Crystal record: LuBiO2 (R-3m)

The starting structure is a calculated one from the Alexandria database (agm002013740).

Method
Structure relaxed by r2SCAN in the program VASP. Relaxed separately: the machine-learned potential MACE-MPA-0.

Computing times, on virtual CPUs of a shared Intel Xeon server
Method | k-points | One run
r2SCAN (VASP) | 13×13×13 | not given
r2SCAN (GPAW) | 13×13×13 | 21 min on 8 CPUs
mTASK (VASP) | 13×13×13 | not given
r2SCAN+D3(BJ) (VASP) | 13×13×13 | not given
HSE06 (VASP) | 12×12×12 | not given
HSEsol (VASP) | 7×7×7 | not given
MACE-MPA-0 | n/a | under 1 s on 1 CPU
One run is the wall time to compute the 4-atom cell from scratch, at fixed geometry with those k-points, plus any analysis of its bands, orbitals and charges, which differs between methods. HSE06 (VASP) takes its exact exchange from every second k-point along each axis.

The density of states is a broadened average over interpolated bands, and can be 20% or more from the value at the Fermi level itself.

Properties
Property | r2SCAN | MACE-MPA-0
Formation energy (eV/atom) | −2.596 | −2.646
Volume per atom (Å³) | 17.63 | 17.58
Bulk modulus (GPa) | n/a | 125
Density of states at E_F (states/eV per atom) | 0.11 | n/a
Shear modulus (GPa) | n/a | 43
Debye temperature from elasticity (K) | n/a | 270
Highest phonon at Γ (cm⁻¹) | n/a | 547

It has no band gap in r2SCAN, and the states at the Fermi level are mainly Bi p. It has none in HSE06 either.

Stability
At 0 K, local-orbital vdW-DF-cx in the program SIESTA finds no imaginary vibration at the zone centre.

Structure
data_LuBiO2
_symmetry_space_group_name_H-M 'R-3m'
_symmetry_Int_Tables_number 166
_cell_length_a 3.434
_cell_length_b 3.434
_cell_length_c 20.713
_cell_angle_alpha 90
_cell_angle_beta 90
_cell_angle_gamma 120
loop_
_atom_site_label
_atom_site_fract_x
_atom_site_fract_y
_atom_site_fract_z
O1 0 0 0.3847
Lu1 0 0 0
Bi1 0 0 0.5